Relaxed structures: CsI

Films of CsI with (110) faces were cut to different thicknesses. Each has the bulk's composition, and bare surfaces. The in-plane lattice was held at the bulk's, and all atoms relaxed.

CsI (Fm-3m), relaxed in PBE (VASP):
{"group": "Fm-3m", "cell": {"a": 7.861}, "sites": [["Cs", "4b", 0, 0, 0.5], ["I", "4a", 0, 0, 0]]}

The (110) surface of CsI (Fm-3m), 8.3 Å film, relaxed in PBE (VASP):
6
Lattice="7.8595 0 0 0 5.5575 0 0 0 18.5562" pbc="T T F"
I 1.965 4.168 6.564
Cs 5.895 4.168 6.636
Cs 1.965 1.389 9.278
I 5.895 1.389 9.278
Cs 5.895 4.168 11.92
I 1.965 4.168 11.993

The (110) surface of CsI (Fm-3m), 11.1 Å film, relaxed in PBE (VASP):
8
Lattice="7.8595 0 0 0 5.5575 0 0 0 21.3343" pbc="T T F"
I 1.965 4.168 6.557
Cs 5.895 4.168 6.666
Cs 1.965 1.389 9.175
I 5.895 1.389 9.243
I 1.965 4.168 12.091
Cs 5.895 4.168 12.159
Cs 1.965 1.389 14.668
I 5.895 1.389 14.777

The (110) surface of CsI (Fm-3m), 13.9 Å film, relaxed in PBE (VASP):
10
Lattice="7.8595 0 0 0 5.5575 0 0 0 24.1124" pbc="T T F"
I 1.965 4.168 6.564
Cs 5.895 4.168 6.653
Cs 1.965 1.389 9.214
I 5.895 1.389 9.249
I 1.965 4.168 12.056
Cs 5.895 4.168 12.056
Cs 1.965 1.389 14.899
I 5.895 1.389 14.864
I 1.965 4.168 17.549
Cs 5.895 4.168 17.46

The (110) surface of CsI (Fm-3m), 16.7 Å film, relaxed in PBE (VASP):
12
Lattice="7.8595 0 0 0 5.5575 0 0 0 26.8905" pbc="T T F"
I 1.965 4.168 6.561
Cs 5.895 4.168 6.655
Cs 1.965 1.389 9.2
I 5.895 1.389 9.247
I 1.965 4.168 12.062
Cs 5.895 4.168 12.093
Cs 1.965 1.389 14.798
I 5.895 1.389 14.828
I 1.965 4.168 17.644
Cs 5.895 4.168 17.69
Cs 1.965 1.389 20.236
I 5.895 1.389 20.33
